Computed properties of NiBi2TiSe6 (R3)

This crystal was built from NiBi2TiS6 (R3; itself made from BiFeO3 by substitution) by replacing S by Se.

Method
PBEsol: plane-wave DFT (our DFT code), gave the structure
PET-OMat-S: machine-learned potential, relaxed for itself

Computing times, on virtual CPUs of a shared Intel Xeon (Granite Rapids) server
Method | k-points | One run
PBEsol (our DFT code) | 6×6×6 | 2 min on 8 CPUs
PET-OMat-S | n/a | under 1 s on 1 CPU
One run is the wall time to compute the 10-atom cell from scratch, at fixed geometry with those k-points, plus any analysis of its bands, orbitals and charges, which differs between methods.

The density of states is a broadened average over interpolated bands, and can be 20% or more from the value at the Fermi level itself. Bulk NiBi2TiSe6 was computed with parallel spins. At its relaxed geometry under PBEsol, one antiparallel start ends within 15 meV per magnetic atom, so the true order is left open.

Structure
Trigonal, R3 (No. 146, hexagonal axes), with a = 6.855 Å, c = 17.322 Å
Se 9b (0.3367, 0.2638, 0.2145), 9b (0.0124, 0.4146, 0.0450)
Ti 3a (0, 0, 0.7845)
Ni 3a (0, 0, 0.2886)
Bi 3a (0, 0, 0.4997), 3a (0, 0, 0.9949)

Properties
Property | Method and value
Formation energy (eV/atom) | PBEsol gives −0.437, PET-OMat-S gives −0.435
Spin moment per atom (μB) | PBEsol gives 0.18
Volume per atom (Å³) | PBEsol gives 23.49, PET-OMat-S gives 25.02
Bulk modulus (GPa) | PET-OMat-S gives 51
Density of states at E_F (states/eV per atom) | PBEsol gives 0.32

It has no band gap in PBEsol, and the states at the Fermi level are mainly Se p and Ni d. Local-orbital PBE in the program CP2K has no result, as it failed a test of convergence.

Stability
At 0 K, PET-OMat-S finds no imaginary vibration in a supercell of 80 atoms.